Crystal record: Cr2MoN3 (Immm)

Cr2MoN3 was modelled from Ti2MoN3 (Immm; itself made from TiN by substitution) by replacing Ti by Hf, then replacing Hf by Cr.

VASP relaxed the cell in PBE, with PBE PAW potentials (N, Cr_pv, Mo_sv), a 520 eV cutoff, Gaussian smearing of 0.1 eV. A copy was also relaxed with the machine-learned potential MACE-MPA-0 and LDA (our DFT code).

Computing times, on virtual CPUs of a shared Intel Xeon (Granite Rapids) server
Method | k-points | One run
PBE (VASP) | 12×12×12 | not given
LDA (our DFT code) | 12×12×12 | 2.7 min on 1 CPU
r2SCAN (our DFT code) | 12×12×12 | 1.9 min on 4 CPUs
MACE-MPA-0 | n/a | under 1 s on 1 CPU
One run is the wall time to compute the 6-atom cell from scratch, at fixed geometry with those k-points, plus any analysis of its bands, orbitals and charges, which differs between methods.

A machine-learned potential finds that this structure, once disturbed, distorts and gains at least 51 meV per atom. The density of states is a broadened average over interpolated bands, and can be 20% or more from the value at the Fermi level itself. The spins were started parallel, and another order may lie lower.

The crystal is orthorhombic (Immm). Its primitive cell in extended XYZ format, in Å:
6
Lattice="-2.9356 0 0 0 4.1841 0 1.4678 -2.092 -4.5607" pbc="T T T"
N 0 2.092 0
N -1.468 0 -1.642
N 0 2.092 -2.919
Cr -1.468 2.092 -1.481
Cr 0 0 -3.08
Mo 0 0 0

Formation energy (eV/atom): PBE gives −0.343, MACE-MPA-0 gives −0.309, LDA gives −0.600
Spin moment per atom (μB): PBE gives 0.75, LDA gives 0.67
Volume per atom (Å³): PBE gives 9.34, MACE-MPA-0 gives 9.13, LDA gives 8.69
Density of states at E_F (states/eV per atom): PBE gives 0.40, LDA gives 0.63

It has no band gap in PBE, and the states at the Fermi level are mainly Cr d and Mo d.

At 0 K, MACE-MPA-0 finds it unstable, with imaginary vibration at the zone centre (down to 130i cm⁻¹).